Relaxed structures: K2AgAuS2

Films of K2AgAuS2 were cut with (010) or (100) faces. Each has the bulk's composition, and bare surfaces. Indices refer to the conventional cell of the ordered crystal (C2/m). The in-plane lattice was held at the bulk's, and all atoms relaxed.

K2AgAuS2 (C2/m), relaxed in HSE06:
{"group": "C2/m", "cell": {"a": 8.117, "b": 6.425, "c": 6.459, "beta": 91.45}, "sites": [["Ag", "2a", 0, 0, 0], ["Au", "2c", 0, 0, 0.5], ["K", "4i", 0.1317, 0.5, 0.7416], ["S", "4i", 0.2098, 0, 0.7512]]}

The (010) surface of K2AgAuS2 (C2/m), 9.5 Å film, relaxed in HSE06:
18
Lattice="6.4662 -0.005 0 -0.1945 8.1113 0 0 0 19.31" pbc="T T F"
Ag -0.097 4.056 6.304
S 1.558 2.336 6.425
Au 3.136 4.053 6.381
S 4.714 5.77 6.425
K 4.783 1.089 6.545
K 1.489 7.017 6.545
Ag 0 0 9.655
Au 3.233 -0.003 9.655
S 4.817 1.694 9.655
K 1.596 3.01 9.655
K 4.675 5.096 9.655
S 1.455 6.412 9.655
K 4.783 1.089 12.765
K 1.489 7.017 12.765
S 1.558 2.336 12.885
Au 3.136 4.053 12.929
S 4.714 5.77 12.885
Ag -0.097 4.056 13.006

The (010) surface of K2AgAuS2 (C2/m), 9.5 Å film, relaxed in PBEsol:
18
Lattice="6.1851 0.0003 0 -0.1786 8.0721 0 0 0 19.31" pbc="T T F"
Ag -0.089 4.036 6.407
S 1.486 2.282 6.484
Au 3.003 4.036 6.46
S 4.52 5.79 6.484
K 4.582 1.101 6.588
K 1.425 6.972 6.588
Ag 0 0 9.655
Au 3.093 0 9.655
S 4.615 1.739 9.655
K 1.523 2.985 9.655
K 4.483 5.087 9.655
S 1.392 6.333 9.655
K 4.582 1.101 12.722
K 1.425 6.972 12.722
S 1.486 2.282 12.826
Au 3.003 4.036 12.85
S 4.52 5.79 12.826
Ag -0.089 4.036 12.903

The (010) surface of K2AgAuS2 (C2/m), 9.5 Å film, relaxed in r2SCAN:
18
Lattice="6.2777 -0.0178 0 -0.2048 8.0718 0 0 0 19.31" pbc="T T F"
Ag -0.102 4.036 6.38
Au 3.036 4.027 6.436
S 1.502 2.267 6.457
S 4.571 5.787 6.457
K 4.643 1.075 6.557
K 1.43 6.979 6.557
Ag 0 0 9.655
Au 3.139 -0.009 9.655
S 4.68 1.734 9.655
K 1.545 2.986 9.655
K 4.528 5.068 9.655
S 1.393 6.32 9.655
K 4.643 1.075 12.753
K 1.43 6.979 12.753
S 1.502 2.267 12.853
Ag -0.102 4.036 12.93
Au 3.036 4.027 12.874
S 4.571 5.787 12.853

The (100) surface of K2AgAuS2 (C2/m), 12.1 Å film, relaxed in HSE06:
18
Lattice="6.4662 0 0 0 6.4235 0 0 0 24.5583" pbc="T T F"
S 4.916 3.212 5.292
K 4.713 0 5.362
Ag 0.155 3.212 6.923
Au 3.323 3.212 6.963
S 1.753 3.212 8.677
K 1.825 0 9.208
K 4.903 3.212 10.063
S 5 0 10.579
Ag 0.187 0 12.279
Au 3.42 0 12.279
S 1.84 0 13.979
K 1.937 3.212 14.495
K 5.016 0 15.35
S 5.088 3.212 15.881
Ag 0.22 3.212 17.635
Au 3.517 3.212 17.595
K 2.128 0 19.196
S 1.924 3.212 19.266

The (100) surface of K2AgAuS2 (C2/m), 12.1 Å film, relaxed in PBEsol:
18
Lattice="6.1851 0 0 0 6.3084 0 0 0 24.5583" pbc="T T F"
S 4.694 3.154 5.374
K 4.507 0 5.586
Ag 0.121 3.154 7.057
Au 3.165 3.154 7.09
S 1.647 3.154 8.839
K 1.717 0 9.239
K 4.707 3.154 10.166
S 4.793 0 10.542
Ag 0.179 0 12.279
Au 3.272 0 12.279
S 1.75 0 14.017
K 1.836 3.154 14.392
K 4.826 0 15.319
S 4.896 3.154 15.719
Ag 0.237 3.154 17.501
Au 3.378 3.154 17.468
K 2.036 0 18.972
S 1.849 3.154 19.184

The (100) surface of K2AgAuS2 (C2/m), 12.1 Å film, relaxed in r2SCAN:
18
Lattice="6.2777 0 0 0 6.361 0 0 0 24.5583" pbc="T T F"
S 4.716 3.18 5.549
K 4.533 0 5.753
Ag 0.085 3.18 7.232
Au 3.172 3.18 7.269
S 1.639 3.18 9.025
K 1.733 0 9.267
K 4.75 3.18 10.326
S 4.856 0 10.534
Ag 0.182 0 12.279
Au 3.321 0 12.279
S 1.785 0 14.024
K 1.891 3.18 14.233
K 4.908 0 15.292
S 5.002 3.18 15.533
Ag 0.278 3.18 17.327
Au 3.469 3.18 17.289
K 2.108 0 18.805
S 1.925 3.18 19.009
